Relaxed structures from a DFT study of interstitial Si in AlN (P63mc)

They can include metastable forms and reference structures, such as a clean host or a free molecule. Learned potentials proposed many of the starting structures, and made any amorphous part.

A periodic cell (Al32N32Si, charge -3, net moment 1 μB), relaxed in DD-RSH-CAM:
65
Lattice="7.7677 2.6908 -4.9791 -1.5535 8.0724 -4.9791 7.7677 2.6908 4.9791" pbc="T T T"
N 4.588 9.768 -8.141
Al 6.02 8.863 -7.315
N 6.845 10.431 -6.994
N 4.664 6.229 -5.585
N 7.787 6.319 -5.601
N 3.073 8.972 -5.58
N 10.877 11.67 -5.601
N 9.339 8.99 -5.451
N 6.049 8.816 -5.37
Al 7.649 9.966 -5.256
Al 7.82 4.52 -5.036
Al 3.114 7.175 -5
Al 9.344 7.183 -4.969
Al 10.907 9.89 -4.969
Al 12.451 12.54 -5.036
Al 4.736 4.472 -4.946
Al 6.197 7.082 -4.923
Al 4.599 9.87 -4.948
N 7.843 4.644 -3.163
Si 0.237 7.069 -3.228
N 1.658 4.315 -3.147
N 4.881 4.389 -3.084
N 10.911 4.6 -3.06
N 6.241 7.133 -3.068
N 3.334 7.217 -3.147
N 9.346 7.197 -3.087
N 12.447 7.196 -3.099
N 13.927 9.824 -3.06
N 4.597 9.925 -3.091
N 7.731 9.919 -3.139
N 10.895 9.881 -3.087
Al 6.155 8.96 -2.676
Al 9.315 9.004 -2.63
Al 6.526 3.439 -2.481
Al 0.025 3.666 -2.515
Al 7.783 6.347 -2.492
Al 10.919 6.35 -2.49
Al 12.415 8.943 -2.49
Al 3.079 8.956 -2.514
Al 10.851 11.66 -2.492
Al 3.249 3.638 -2.443
Al 4.715 6.177 -2.443
Al 9.343 3.857 -2.336
Al 2.031 6.034 -2.337
N 1.547 1.008 -0.806
N 6.141 8.966 -0.806
N 9.368 8.973 -0.741
N 6.257 3.594 -0.577
N 10.946 6.347 -0.606
N 14.032 6.28 -0.613
N 7.775 6.353 -0.602
N 3.14 3.563 -0.533
N 4.725 6.308 -0.533
Al 7.722 9.924 -0.454
N 9.398 3.854 -0.391
Al 3.064 1.759 0.014
Al 4.688 4.5 -0.013
Al 7.76 4.583 0.031
Al 9.352 7.216 -0.021
Al 6.25 7.276 0.014
Al 10.973 4.593 0.056
N 10.952 4.529 1.911
N 7.712 4.557 1.888
Al 9.327 3.69 2.303
Al 6.22 3.616 2.478

A periodic cell (Al32N32Si, charge -4), relaxed in DD-RSH-CAM:
65
Lattice="7.7677 2.6908 -4.9791 -1.5535 8.0724 -4.9791 7.7677 2.6908 4.9791" pbc="T T T"
N 4.665 9.846 -8.08
Al 3.156 9.027 -7.424
Al 6.374 9.171 -7.317
Si 8.922 9.178 -6.044
N 4.77 6.163 -5.58
N 3 8.991 -5.571
N 7.796 6.233 -5.488
N 10.911 11.631 -5.489
N 5.846 8.855 -5.349
Al 3.22 7.166 -5.224
Al 7.197 10.179 -5.095
Al 7.771 4.435 -4.961
Al 12.458 12.553 -4.962
Al 4.719 4.434 -4.907
Al 6.226 7.142 -4.918
Al 4.449 9.862 -4.852
Al 9.36 6.971 -4.778
Al 11.056 9.908 -4.779
N 9.797 8.677 -4.608
N 0.066 7.121 -3.486
N 1.656 4.319 -3.356
N 3.288 7.147 -3.356
Al 1.653 6.205 -3.18
N 7.773 4.465 -3.1
N 12.4 7.175 -3.072
N 7.656 9.915 -3.092
N 4.73 4.429 -3.001
N 10.821 4.371 -3.039
N 6.237 7.123 -3.045
N 4.523 9.864 -2.981
N 14.039 9.945 -3.039
N 9.323 6.96 -2.86
N 11.047 9.947 -2.861
Al 9.372 8.923 -2.779
Al 6.14 8.949 -2.571
Al 3.135 3.561 -2.496
Al 4.683 6.244 -2.496
Al 6.399 3.464 -2.362
Al 0.092 3.772 -2.419
Al 10.925 6.145 -2.449
Al 7.728 6.182 -2.445
Al 2.981 8.776 -2.421
Al 12.554 8.968 -2.449
Al 9.211 3.323 -2.338
N 1.521 0.912 -0.691
N 9.393 8.911 -0.724
N 6.17 8.965 -0.692
N 3.097 3.493 -0.578
N 11.015 6.216 -0.601
N 4.723 6.309 -0.578
N 7.681 6.335 -0.592
N 14 6.251 -0.571
N 6.152 3.606 -0.462
N 9.221 3.938 -0.371
Al 7.778 9.843 -0.286
Al 9.372 7.058 -0.245
Al 3.028 1.704 0.046
Al 4.575 4.517 0.022
Al 6.238 7.263 0.046
Al 10.895 4.466 0.061
Al 7.651 4.645 0.128
N 10.917 4.466 1.934
N 7.688 4.582 1.998
Al 9.287 3.638 2.409
Al 6.181 3.591 2.531

A periodic cell (Al32N32Si, net moment 2 μB), relaxed in DD-RSH-CAM:
65
Lattice="7.7677 2.6908 -4.9791 -1.5535 8.0724 -4.9791 7.7677 2.6908 4.9791" pbc="T T T"
N 4.708 9.721 -8.3
N 7.782 9.853 -8.014
Al 6.205 8.977 -7.468
Al 3.18 9.03 -7.444
N 4.661 6.338 -5.556
N 7.759 6.344 -5.567
N 10.809 11.627 -5.567
N 3.153 8.975 -5.501
N 6.198 8.973 -5.531
N 9.308 8.972 -5.522
Al 7.914 4.535 -5.189
Al 12.453 12.397 -5.189
Al 7.757 9.867 -4.957
Al 0.037 7.149 -4.935
Al 3.107 7.168 -4.931
Al 6.214 7.166 -4.94
Al 9.269 7.195 -4.911
Al 10.827 9.893 -4.911
Al 4.686 9.734 -4.745
Al 6.31 3.526 -3.46
N 4.617 4.505 -3.285
N 7.914 4.508 -3.321
N 7.783 9.852 -3.065
N 1.589 4.489 -3.039
N 10.891 4.467 -3.044
N 3.116 7.135 -3.039
N 6.224 7.119 -3.046
N 9.279 7.17 -3.021
N 10.854 9.897 -3.021
N 14 9.854 -3.044
N 12.338 7.223 -2.852
N 4.681 9.736 -2.848
Al 3.172 3.598 -2.456
Al 9.306 3.584 -2.489
Al 4.68 6.21 -2.456
Al 7.746 6.176 -2.464
Al 0.036 3.649 -2.439
Al 10.8 6.243 -2.431
Al 1.567 6.265 -2.442
Al 3.068 8.9 -2.44
Al 6.293 8.888 -2.443
Al 9.33 8.959 -2.443
Al 12.417 9.044 -2.432
Si 5.916 3.762 -1.298
N 1.664 0.838 -0.59
N 9.305 3.592 -0.551
N 10.819 6.24 -0.577
N 6.315 8.895 -0.59
N 9.347 8.95 -0.55
N 3.045 3.601 -0.498
N 7.782 6.229 -0.52
N 4.613 6.317 -0.497
N 14.014 6.255 -0.494
Al 12.347 7.217 -0.17
Al 3.14 1.793 0.049
Al 10.879 4.482 0.039
Al 6.227 7.139 0.049
Al 9.324 7.172 0.049
Al 7.892 4.522 0.236
Al 4.459 4.595 0.269
N 6.273 3.549 0.351
N 10.925 4.497 1.932
N 7.887 4.524 2.132
Al 6.234 3.571 2.36
Al 9.427 3.553 2.537

A periodic cell (Al32N32Si, charge +3, net moment 1 μB), relaxed in HSE06:
65
Lattice="7.7677 2.6908 -4.9791 -1.5535 8.0724 -4.9791 7.7677 2.6908 4.9791" pbc="T T T"
N 7.779 9.836 -8.042
N 4.652 9.869 -8.048
Al 6.217 8.972 -7.465
Si 6.21 5.344 -6.112
N 3.132 8.913 -5.569
N 9.295 8.917 -5.562
N 6.218 8.971 -5.558
N 10.878 11.66 -5.561
N 4.786 6.172 -5.528
N 7.63 6.17 -5.524
Al 0.036 7.128 -4.951
Al 3.09 7.151 -4.966
Al 9.32 7.153 -4.952
Al 4.651 9.824 -4.985
Al 10.826 9.862 -4.988
Al 12.419 12.523 -4.952
Al 7.774 9.853 -4.949
Al 7.945 4.349 -4.763
Al 4.485 4.358 -4.765
Al 6.208 7.339 -4.771
N 10.879 4.443 -3.062
N 1.577 4.468 -3.081
N 3.12 7.136 -3.079
N 9.286 7.133 -3.07
N 12.371 7.128 -3.116
N 4.659 9.805 -3.082
N 7.759 9.83 -3.058
N 10.832 9.859 -3.089
N 13.967 9.89 -3.114
N 4.635 4.447 -2.954
N 7.784 4.444 -2.953
N 6.206 7.168 -2.959
Al 12.378 8.966 -2.74
Al 10.845 6.227 -2.485
Al 1.555 6.251 -2.48
Al 3.104 8.934 -2.479
Al 9.306 8.936 -2.486
Al 10.867 11.641 -2.486
Al 3.065 3.527 -2.423
Al 9.368 3.529 -2.426
Al 6.209 3.55 -2.412
Al 4.637 6.261 -2.417
Al 7.768 6.255 -2.413
Al 6.218 8.987 -2.424
N 1.591 0.842 -0.568
N 3.052 3.526 -0.556
N 9.335 3.547 -0.559
N 10.846 6.225 -0.577
N 9.353 8.926 -0.589
N 6.211 8.998 -0.556
N 6.195 3.556 -0.519
N 4.628 6.266 -0.532
N 7.757 6.263 -0.524
N 13.978 6.401 -0.536
Al 3.138 1.737 0.028
Al 7.786 4.444 -0.034
Al 10.861 4.436 0.03
Al 4.608 4.451 -0.039
Al 6.19 7.189 -0.037
Al 9.322 7.155 -0.004
N 7.802 4.435 1.872
N 10.873 4.462 1.922
Al 6.201 3.523 2.213
Al 7.79 6.276 2.232
Al 9.343 3.542 2.505

A periodic cell (Al32N32Si, charge +4), relaxed in DD-RSH-CAM:
65
Lattice="7.7677 2.6908 -4.9791 -1.5535 8.0724 -4.9791 7.7677 2.6908 4.9791" pbc="T T T"
N 7.73 9.846 -8.059
N 4.665 9.873 -8.06
Al 6.242 8.942 -7.414
N 9.351 8.948 -5.599
N 3.107 8.971 -5.592
N 10.898 11.623 -5.59
N 4.64 6.252 -5.504
N 7.78 6.252 -5.498
N 6.213 8.947 -5.534
Al 7.757 4.44 -5.019
Al 6.209 7.142 -4.989
Al 3.048 7.177 -5.042
Al 9.362 7.175 -5.037
Al 4.654 9.804 -4.973
Al 7.798 9.819 -4.963
Al 10.881 9.848 -5.002
Al 12.423 12.531 -5.038
N 1.56 4.454 -3.092
N 10.83 4.482 -3.08
N 12.462 7.146 -3.058
N 2.995 7.207 -3.149
N 9.445 7.201 -3.141
N 4.662 9.839 -3.096
N 7.773 9.816 -3.074
N 10.926 9.846 -3.101
N 4.799 4.427 -3.025
N 7.622 4.432 -3.011
N 6.216 7.037 -3.004
N 13.992 9.848 -3.012
Al 4.476 6.339 -2.728
Al 7.959 6.342 -2.737
Si 6.211 3.416 -2.607
Al 3.096 3.522 -2.493
Al 9.333 3.534 -2.465
Al 10.914 6.248 -2.464
Al 1.506 6.258 -2.508
Al 6.223 8.942 -2.473
Al 3.071 8.98 -2.508
Al 9.353 8.972 -2.508
Al 10.849 11.62 -2.495
Al 0.022 3.557 -2.445
Al 12.435 8.94 -2.448
Al 6.226 5.452 -1.491
N 6.227 3.663 -0.765
N 4.749 6.204 -0.665
N 7.699 6.203 -0.658
N 1.543 0.874 -0.57
N 3.106 3.544 -0.616
N 9.355 3.536 -0.585
N 10.875 6.247 -0.569
N 13.98 6.248 -0.584
N 9.296 8.93 -0.618
N 6.212 8.963 -0.581
Al 3.089 1.762 0
Al 10.903 4.442 -0.001
Al 12.437 7.134 -0.043
Al 9.332 7.159 -0.012
Al 7.769 9.854 -0.001
Al 4.553 4.405 0.084
Al 7.906 4.404 0.095
Al 6.223 7.286 0.135
N 10.883 4.448 1.89
N 7.781 4.453 1.931
Al 6.234 3.547 2.504
Al 9.345 3.536 2.511

A periodic cell (Al32N32Si, charge +1, atomic moments summing to 0.5 μB), relaxed in r2SCAN:
65
Lattice="7.7677 2.6908 -4.9791 -1.5535 8.0724 -4.9791 7.7677 2.6908 4.9791" pbc="T T T"
N 4.643 9.839 -7.993
Al 3.066 8.958 -7.44
N 7.696 9.894 -7.292
Al 6.021 8.858 -7.173
N 4.645 6.265 -5.564
N 7.748 6.255 -5.555
N 10.875 11.665 -5.557
N 3.062 8.948 -5.549
N 9.363 8.93 -5.425
N 6.122 8.918 -5.33
Al 7.753 9.862 -5.051
Al 7.774 4.434 -4.976
Al 4.642 4.479 -4.968
Al 3.071 7.147 -4.991
Al 9.313 7.108 -4.971
Al 10.917 9.884 -4.971
Al 12.466 12.554 -4.977
Al 6.19 7.083 -4.927
Al 4.558 9.892 -4.933
Si -0.54 7.472 -3.906
N 1.533 4.513 -3.065
N 4.646 4.477 -3.073
N 10.814 4.454 -3.055
N 6.182 7.103 -3.077
N 9.309 7.093 -3.104
N 3.057 7.158 -3.064
N 12.4 7.179 -3.072
N 4.562 9.901 -3.077
N 10.928 9.894 -3.106
N 13.965 9.91 -3.055
N 7.768 4.487 -3.015
N 7.768 9.85 -2.985
Al 6.08 8.911 -2.68
Al 9.449 8.881 -2.689
Al -0.024 3.613 -2.467
Al 3.103 3.602 -2.468
Al 6.188 3.585 -2.469
Al 4.633 6.253 -2.471
Al 7.742 6.293 -2.462
Al 10.872 6.267 -2.479
Al 3.063 8.959 -2.468
Al 12.424 8.955 -2.477
Al 1.587 6.242 -2.348
Al 9.307 3.787 -2.194
Al 7.842 9.806 -0.995
N 1.554 0.976 -0.797
N 6.132 8.903 -0.801
N 9.434 8.887 -0.806
N 3.106 3.569 -0.578
N 6.192 3.588 -0.58
N 4.665 6.265 -0.58
N 7.753 6.306 -0.57
N 10.867 6.274 -0.587
N 13.959 6.277 -0.565
N 9.307 3.673 -0.352
Al 3.06 1.771 -0.014
Al 4.636 4.483 0.012
Al 7.685 4.539 0.048
Al 6.2 7.205 -0.014
Al 9.317 7.197 -0.011
Al 10.932 4.527 0.052
N 7.68 4.533 1.905
N 10.908 4.528 1.903
Al 9.295 3.709 2.301
Al 6.174 3.598 2.524

A periodic cell (Al32N32Si, charge +1, atomic moments summing to 0.5 μB), relaxed in r2SCAN:
65
Lattice="7.7677 2.6908 -4.9791 -1.5535 8.0724 -4.9791 7.7677 2.6908 4.9791" pbc="T T T"
N 4.689 9.765 -8.268
N 7.765 9.85 -8.034
Al 3.135 9.008 -7.47
Al 6.199 8.968 -7.488
N 4.65 6.332 -5.562
N 7.763 6.335 -5.6
N 9.302 8.966 -5.555
N 10.809 11.615 -5.567
N 3.135 8.943 -5.505
N 6.179 8.969 -5.547
Al 7.914 4.542 -5.188
Al 12.436 12.418 -5.171
Al 0.021 7.144 -4.951
Al 6.213 7.156 -4.965
Al 7.75 9.855 -4.977
Al 10.837 9.86 -4.951
Al 3.081 7.136 -4.944
Al 9.279 7.197 -4.949
Al 4.672 9.637 -4.683
Al 6.31 3.622 -3.495
N 4.601 4.53 -3.279
N 7.901 4.539 -3.303
N 1.564 4.471 -3.07
N 10.873 4.466 -3.061
N 3.095 7.142 -3.055
N 6.212 7.131 -3.07
N 9.289 7.176 -3.059
N 7.768 9.844 -3.083
N 13.98 9.85 -3.071
N 10.856 9.884 -3.058
N 12.343 7.213 -2.84
N 4.668 9.757 -2.84
Al 0.012 3.621 -2.483
Al 3.145 3.58 -2.491
Al 9.291 3.577 -2.502
Al 4.653 6.238 -2.5
Al 7.758 6.221 -2.5
Al 1.547 6.253 -2.472
Al 9.324 8.959 -2.471
Al 10.786 6.235 -2.443
Al 3.04 8.901 -2.441
Al 6.288 8.892 -2.44
Al 12.408 9.046 -2.436
Si 5.674 3.261 -1.414
N 1.64 0.84 -0.618
N 9.265 3.573 -0.583
N 4.636 6.236 -0.557
N 7.74 6.203 -0.579
N 10.803 6.225 -0.587
N 6.285 8.895 -0.588
N 9.322 8.931 -0.577
N 3.083 3.604 -0.523
N 14.004 6.271 -0.505
Al 12.32 7.214 -0.185
Al 3.124 1.78 0.032
Al 10.843 4.457 0.015
Al 6.212 7.127 0.02
Al 9.289 7.145 0.018
Al 7.805 4.483 0.14
N 6.139 3.536 0.179
Al 4.469 4.584 0.294
N 10.884 4.478 1.901
N 7.821 4.493 2.042
Al 6.209 3.572 2.41
Al 9.38 3.549 2.495
